Relaxed structures: PdZn8

Films of PdZn8 were cut with (100) or (110) faces. Each has the bulk's composition, and bare surfaces. Indices refer to the conventional cell of the ordered crystal (I4/mmm). On the cubic axes of the simpler crystal in which Zn and Pd aren't told apart, (100) is of the type {110} and (110) is of the type {100}. The in-plane lattice was held at the bulk's, and all atoms relaxed.

PdZn8 (I4/mmm), relaxed in PBEsol:
{"group": "I4/mmm", "cell": {"a": 8.124, "c": 3.738}, "sites": [["Pd", "2a", 0, 0, 0], ["Zn", "8h", 0.1675, 0.1675, 0.5], ["Zn", "8i", 0, 0.3347, 0]]}

The (100) surface of PdZn8 (I4/mmm), 8.1 Å film, relaxed in r2SCAN:
18
Lattice="8.1599 0 0 0 3.7556 0 0 0 19.7832" pbc="T T F"
Zn 0 0 6.49
Zn 2.713 0 6.562
Zn 5.447 0 6.562
Zn 1.348 1.878 7.679
Zn 6.812 1.878 7.679
Pd 4.08 1.878 7.806
Zn 0 0 9.24
Zn 2.699 0 9.232
Zn 5.461 0 9.232
Zn 4.08 1.878 10.543
Zn 1.381 1.878 10.551
Zn 6.779 1.878 10.551
Pd 0 0 11.977
Zn 2.732 0 12.104
Zn 5.428 0 12.104
Zn 1.367 1.878 13.222
Zn 6.793 1.878 13.222
Zn 4.08 1.878 13.293

The (100) surface of PdZn8 (I4/mmm), 8.1 Å film, relaxed in PBEsol:
18
Lattice="8.1237 0 0 0 3.7386 0 0 0 19.7832" pbc="T T F"
Zn 0 0 6.499
Zn 2.701 0 6.569
Zn 5.422 0 6.569
Zn 1.343 1.869 7.7
Zn 6.78 1.869 7.7
Pd 4.062 1.869 7.817
Zn 0 0 9.244
Zn 2.687 0 9.228
Zn 5.437 0 9.228
Zn 4.062 1.869 10.54
Zn 1.375 1.869 10.555
Zn 6.749 1.869 10.555
Pd 0 0 11.966
Zn 2.719 0 12.084
Zn 5.405 0 12.084
Zn 1.361 1.869 13.215
Zn 6.763 1.869 13.215
Zn 4.062 1.869 13.285

The (110) surface of PdZn8 (I4/mmm), 11.5 Å film, relaxed in r2SCAN:
18
Lattice="3.7556 0 0 -1.8778 5.7699 0 0 0 22.5928" pbc="T T F"
Zn 0 0 6.524
Zn 1.878 1.984 6.467
Zn 0 3.786 6.467
Pd 1.878 0 8.362
Zn 0 1.935 8.445
Zn 1.878 3.835 8.445
Zn 0 0 10.327
Zn 1.878 1.914 10.359
Zn 0 3.856 10.359
Zn 0 1.914 12.233
Zn 1.878 3.856 12.233
Zn 1.878 0 12.266
Zn 1.878 1.935 14.148
Zn 0 3.835 14.148
Pd 0 0 14.23
Zn 1.878 0 16.069
Zn 0 1.984 16.126
Zn 1.878 3.786 16.126

The (110) surface of PdZn8 (I4/mmm), 11.5 Å film, relaxed in PBEsol:
18
Lattice="3.7386 0 0 -1.8693 5.7443 0 0 0 22.5928" pbc="T T F"
Zn 0 0 6.53
Zn 1.869 1.968 6.481
Zn 0 3.776 6.481
Pd 1.869 0 8.379
Zn 0 1.923 8.45
Zn 1.869 3.821 8.45
Zn 0 0 10.329
Zn 1.869 1.906 10.36
Zn 0 3.839 10.36
Zn 0 1.906 12.233
Zn 1.869 3.839 12.233
Zn 1.869 0 12.264
Zn 1.869 1.923 14.142
Zn 0 3.821 14.142
Pd 0 0 14.214
Zn 1.869 0 16.063
Zn 0 1.968 16.112
Zn 1.869 3.776 16.112
